Relaxed structures: HfPd6Zn5

One point defect at a time was put into HfPd6Zn5: Hf-on-Zn antisite (site 1 of 3); Pd vacancy (next to 2 Hf, 4 Pd and 6 Zn); Zn-on-Pd antisite (next to 2 Hf, 4 Pd and 6 Zn). The perfect cell has 36 atoms. Its lattice was held, and the atoms relaxed.

A neutral Hf-on-Zn antisite (site 1 of 3) in HfPd6Zn5 (Cmmm), 36-atom cell, relaxed in r2SCAN:
{"group": "C2/m", "cell": {"a": 12.238, "b": 12.143, "c": 8.169, "beta": 119.96}, "sites": [["Hf", "2b", 0, 0.5, 0], ["Hf", "2c", 0, 0, 0.5], ["Hf", "4i", 0.1685, 0, 0.9992], ["Pd", "4i", 0.0819, 0.5, 0.7461], ["Pd", "4i", 0.0856, 0, 0.2522], ["Pd", "4i", 0.25, 0, 0.7433], ["Pd", "8j", 0.0804, 0.1703, 0.7404], ["Pd", "8j", 0.0829, 0.3317, 0.2532], ["Pd", "8j", 0.2481, 0.3318, 0.7483], ["Zn", "4g", 0, 0.172, 0], ["Zn", "4h", 0, 0.3393, 0.5], ["Zn", "4i", 0.1659, 0.5, 0.5019], ["Zn", "8j", 0.1673, 0.3286, 0.0027], ["Zn", "8j", 0.1726, 0.1667, 0.4993]]}

A neutral Hf-on-Zn antisite (site 1 of 3) in HfPd6Zn5 (Cmmm), 36-atom cell, relaxed in PBEsol:
{"group": "C2/m", "cell": {"a": 12.142, "b": 12.052, "c": 8.142, "beta": 119.81}, "sites": [["Hf", "2b", 0, 0.5, 0], ["Hf", "2c", 0, 0, 0.5], ["Hf", "4i", 0.1681, 0, 0.9988], ["Pd", "4i", 0.0822, 0.5, 0.7464], ["Pd", "4i", 0.0859, 0, 0.2526], ["Pd", "4i", 0.2499, 0.5, 0.2564], ["Pd", "8j", 0.0806, 0.1704, 0.7411], ["Pd", "8j", 0.0829, 0.3316, 0.253], ["Pd", "8j", 0.2483, 0.3317, 0.7484], ["Zn", "4g", 0, 0.1717, 0], ["Zn", "4h", 0, 0.3393, 0.5], ["Zn", "4i", 0.1656, 0.5, 0.5015], ["Zn", "8j", 0.1672, 0.3289, 0.0026], ["Zn", "8j", 0.1723, 0.1668, 0.4994]]}

A neutral Pd vacancy (next to 2 Hf, 4 Pd and 6 Zn) in HfPd6Zn5 (Cmmm), 36-atom cell, relaxed in r2SCAN:
35
Lattice="4.0795 0 -7.0771 -6.1192 -6.0713 0 -6.1192 6.0713 0" pbc="T T T"
Zn -2.062 -2.07 -7.074
Hf 0.011 0 -7.071
Zn -2.062 2.07 -7.074
Hf -8.078 0 -7.01
Hf -4.175 0 -6.983
Pd -2.004 -4.022 -5.275
Pd -4.115 -2.048 -5.251
Pd -2.056 0 -5.281
Pd 2.073 0 -5.262
Pd -4.115 2.048 -5.251
Pd -2.004 4.022 -5.275
Pd 0.006 -2.044 -5.244
Pd 0.006 2.044 -5.244
Zn -6.132 -1.92 -3.568
Zn -8.094 0 -3.593
Zn -4.15 0 -3.593
Zn -6.132 1.92 -3.568
Zn -4.068 -4.105 -3.531
Zn -2.039 -1.968 -3.536
Zn 0.009 0 -3.542
Zn -2.039 1.968 -3.536
Zn -4.068 4.105 -3.531
Pd -4.085 -2.008 -1.871
Pd -4.085 2.008 -1.871
Pd -6.116 -4.02 -1.812
Pd -8.164 -2.035 -1.838
Pd -10.204 0 -1.759
Pd -1.998 0 -1.755
Pd -8.164 2.035 -1.838
Pd -6.116 4.02 -1.812
Pd -6.164 0 -1.725
Zn -8.14 -3.976 -0.006
Zn -4.079 -3.906 -0.034
Zn -4.079 3.906 -0.034
Zn -8.14 3.976 -0.006

A neutral Pd vacancy (next to 2 Hf, 4 Pd and 6 Zn) in HfPd6Zn5 (Cmmm), 36-atom cell, relaxed in PBEsol:
35
Lattice="4.0472 0 -7.065 -6.0708 -6.026 0 -6.0708 6.026 0" pbc="T T T"
Zn -2.047 -2.05 -7.062
Hf 0.009 0 -7.059
Zn -2.047 2.05 -7.062
Hf -8.005 0 -6.994
Hf -4.149 0 -6.964
Pd -1.991 -3.984 -5.269
Pd -2.042 0 -5.269
Pd 2.058 0 -5.256
Pd -1.991 3.984 -5.269
Pd -4.08 -2.04 -5.245
Pd 0.005 -2.027 -5.236
Pd -4.08 2.04 -5.245
Pd 0.005 2.027 -5.236
Zn -6.084 -1.906 -3.563
Zn -8.026 0 -3.591
Zn -4.121 0 -3.589
Zn -6.084 1.906 -3.563
Zn -4.035 -4.072 -3.526
Zn -2.023 -1.955 -3.528
Zn 0.008 0 -3.535
Zn -2.023 1.955 -3.528
Zn -4.035 4.072 -3.526
Pd -4.054 -1.993 -1.865
Pd -4.054 1.993 -1.865
Pd -6.065 -3.989 -1.807
Pd -8.1 -2.02 -1.827
Pd -10.12 0 -1.765
Pd -1.981 0 -1.752
Pd -8.1 2.02 -1.827
Pd -6.065 3.989 -1.807
Pd -6.118 0 -1.721
Zn -8.075 -3.954 -0.008
Zn -4.046 -3.877 -0.034
Zn -4.046 3.877 -0.034
Zn -8.075 3.954 -0.008

A neutral Zn-on-Pd antisite (next to 2 Hf, 4 Pd and 6 Zn) in HfPd6Zn5 (Cmmm), 36-atom cell, relaxed in r2SCAN:
36
Lattice="4.0795 0 -7.0771 -6.1192 -6.0713 0 -6.1192 6.0713 0" pbc="T T T"
Zn -4.08 -3.959 -7.061
Zn -2.037 -2.115 -7.058
Hf 0.005 0 -7.067
Zn -2.037 2.115 -7.058
Zn -4.08 3.959 -7.061
Pd 0.002 -2.056 -5.254
Pd -4.112 -2.006 -5.261
Pd -2.045 0 -5.28
Pd 2.05 0 -5.276
Pd -4.112 2.006 -5.261
Pd 0.002 2.056 -5.254
Pd -2.005 -4.069 -5.249
Zn -6.124 0 -5.209
Pd -2.005 4.069 -5.249
Zn -4.067 -4.084 -3.551
Zn -2.057 -1.983 -3.558
Zn -0.002 0 -3.556
Zn -2.057 1.983 -3.558
Zn -4.067 4.084 -3.551
Zn -6.112 -1.994 -3.507
Zn -8.157 0 -3.513
Zn -4.082 0 -3.528
Zn -6.112 1.994 -3.507
Pd -6.127 -4.031 -1.832
Pd -8.153 -2.056 -1.824
Pd -4.078 -2.05 -1.809
Pd -10.203 0 -1.819
Pd -6.108 0 -1.797
Pd -2.051 0 -1.817
Pd -8.153 2.056 -1.824
Pd -4.078 2.05 -1.809
Pd -6.127 4.031 -1.832
Zn -4.083 -3.998 -0.02
Hf -8.139 0 -0.046
Hf -0.026 0 -0.05
Zn -4.083 3.998 -0.02

A neutral Zn-on-Pd antisite (next to 2 Hf, 4 Pd and 6 Zn) in HfPd6Zn5 (Cmmm), 36-atom cell, relaxed in PBEsol:
36
Lattice="4.0472 0 -7.065 -6.0708 -6.026 0 -6.0708 6.026 0" pbc="T T T"
Hf 0.005 0 -7.055
Zn -4.047 -3.936 -7.05
Zn -2.021 -2.093 -7.048
Zn -2.021 2.093 -7.048
Zn -4.047 3.936 -7.05
Pd -4.078 -1.995 -5.254
Pd 0.001 -2.042 -5.25
Pd -2.031 0 -5.27
Pd 2.035 0 -5.265
Pd -4.078 1.995 -5.254
Pd 0.001 2.042 -5.25
Pd -1.992 -4.034 -5.243
Zn -6.075 0 -5.198
Pd -1.992 4.034 -5.243
Zn -2.039 -1.969 -3.551
Zn -2.039 1.969 -3.551
Zn -4.037 -4.052 -3.544
Zn -6.064 -1.981 -3.504
Zn -8.093 0 -3.508
Zn -4.048 0 -3.521
Zn -0.002 0 -3.55
Zn -6.064 1.981 -3.504
Zn -4.037 4.052 -3.544
Pd -6.078 -3.999 -1.824
Pd -8.089 -2.041 -1.819
Pd -4.046 -2.035 -1.806
Pd -10.123 0 -1.814
Pd -6.061 0 -1.794
Pd -2.031 0 -1.811
Pd -8.089 2.041 -1.819
Pd -4.046 2.035 -1.806
Pd -6.078 3.999 -1.824
Zn -4.05 -3.968 -0.022
Hf -8.077 0 -0.042
Hf -0.023 0 -0.045
Zn -4.05 3.968 -0.022
